Relaxed structures: SrHfRu4Si4

Biaxial strain was applied to SrHfRu4Si4 in the (010) plane. Positive strain is tensile. Indices refer to the conventional cell of the ordered crystal (C2/m). On the tetragonal axes of the simpler crystal in which Sr and Hf aren't told apart, (010) is of the type {100}. The atoms and the rest of the lattice relaxed, so that the only stress is the imposed one.

SrHfRu4Si4 (C2/m), -1.6% biaxial strain in the (010) plane, relaxed in PBEsol (VASP):
{"group": "C2/m", "cell": {"a": 10.136, "b": 4.188, "c": 8.16, "beta": 113.63}, "sites": [["Hf", "2c", 0, 0, 0.5], ["Ru", "4i", 0.2426, 0, 0.8679], ["Ru", "4i", 0.2478, 0.5, 0.6201], ["Si", "4i", 0.1296, 0.5, 0.3158], ["Si", "4i", 0.1302, 0.5, 0.8128], ["Sr", "2a", 0, 0, 0]]}

SrHfRu4Si4 (C2/m), -0.8% biaxial strain in the (010) plane, relaxed in PBEsol (VASP):
{"group": "C2/m", "cell": {"a": 10.218, "b": 4.157, "c": 8.226, "beta": 113.63}, "sites": [["Hf", "2c", 0, 0, 0.5], ["Ru", "4i", 0.2437, 0, 0.8686], ["Ru", "4i", 0.246, 0.5, 0.6193], ["Si", "4i", 0.1299, 0.5, 0.316], ["Si", "4i", 0.1301, 0.5, 0.8127], ["Sr", "2a", 0, 0, 0]]}

SrHfRu4Si4 (C2/m), +0.8% biaxial strain in the (010) plane, relaxed in PBEsol (VASP):
{"group": "C2/m", "cell": {"a": 10.383, "b": 4.097, "c": 8.359, "beta": 113.63}, "sites": [["Hf", "2c", 0, 0, 0.5], ["Ru", "4i", 0.2425, 0.5, 0.6178], ["Ru", "4i", 0.2458, 0, 0.8699], ["Si", "4i", 0.1298, 0.5, 0.8122], ["Si", "4i", 0.1306, 0.5, 0.3164], ["Sr", "2a", 0, 0, 0]]}

SrHfRu4Si4 (C2/m), +1.6% biaxial strain in the (010) plane, relaxed in PBEsol (VASP):
{"group": "C2/m", "cell": {"a": 10.465, "b": 4.067, "c": 8.425, "beta": 113.63}, "sites": [["Hf", "2c", 0, 0, 0.5], ["Ru", "4i", 0.2407, 0.5, 0.617], ["Ru", "4i", 0.2467, 0, 0.8704], ["Si", "4i", 0.1295, 0.5, 0.812], ["Si", "4i", 0.131, 0.5, 0.3165], ["Sr", "2a", 0, 0, 0]]}

SrHfRu4Si4 (C2/m), +1.6% biaxial strain in the (010) plane, other dimensions held, relaxed in PBEsol (VASP):
{"group": "C2/m", "cell": {"a": 10.465, "b": 4.127, "c": 8.425, "beta": 113.63}, "sites": [["Hf", "2c", 0, 0, 0.5], ["Ru", "4i", 0.242, 0.5, 0.6175], ["Ru", "4i", 0.2453, 0, 0.8695], ["Si", "4i", 0.1308, 0.5, 0.8128], ["Si", "4i", 0.1321, 0.5, 0.317], ["Sr", "2a", 0, 0, 0]]}
